Trigonal Sn3Si3CGe5 from first principles

The starting structure is that of SiGe (F-43m), with 1/2 of the Si replaced by Sn and 1/6 of the Ge replaced by C in one ordered arrangement.

How was it computed?
The geometry is from PBEsol (VASP, 520 eV cutoff) under symmetry constraints. Values from the machine-learned potential PET-OMat-S and LDA (GPAW) follow a separate relaxation.

Computing times, on virtual CPUs of a shared server
Method | k-points | One run
PBEsol (VASP) | 9×9×2 | not given
LDA (GPAW) | 9×9×2 | 2.7 min on 4 CPUs
SCAN (GPAW) | 9×9×2 | 2.5 min on 8 CPUs
PET-OMat-S | n/a | under 1 s on 1 CPU
One run is the wall time to compute the 12-atom cell from scratch, at fixed geometry with those k-points, plus any analysis of its bands, orbitals and charges, which differs between methods.

The density of states is a broadened average over interpolated bands, and can be 20% or more from the value at the Fermi level itself. The formation energy's elemental references include diamond-cubic C.

Where are the atoms?
data_Sn3Si3CGe5
_symmetry_space_group_name_H-M 'P3m1'
_symmetry_Int_Tables_number 156
_cell_length_a 3.983
_cell_length_b 3.983
_cell_length_c 19.753
_cell_angle_alpha 90
_cell_angle_beta 90
_cell_angle_gamma 120
loop_
_atom_site_label
_atom_site_fract_x
_atom_site_fract_y
_atom_site_fract_z
C1 0 0 0.8774
Si1 0.3333 0.6667 0.6733
Si2 0.6667 0.3333 0.3252
Si3 0.3333 0.6667 0.164
Ge1 0.6667 0.3333 0.7124
Ge2 0.3333 0.6667 0.5527
Ge3 0 0 0.3643
Ge4 0.6667 0.3333 0.2034
Ge5 0.3333 0.6667 0.0439
Sn1 0 0 0.9882
Sn2 0.6667 0.3333 0.8472
Sn3 0 0 0.4978

What does the calculation predict?
Property | PBEsol | PET-OMat-S | LDA
Formation energy (eV/atom) | 0.263 | 0.264 | 0.269
Volume per atom (Å³) | 22.61 | 23.49 | 22.08
Bulk modulus (GPa) | n/a | 61 | n/a
Density of states within 0.4 eV of E_F (states/eV per atom) | 0.12 | n/a | 0.12

It has no band gap in PBEsol.

What is known of its stability?
At 0 K, PET-OMat-S finds no imaginary vibration in a supercell of 48 atoms. In PBEsol it is unstable against its elements.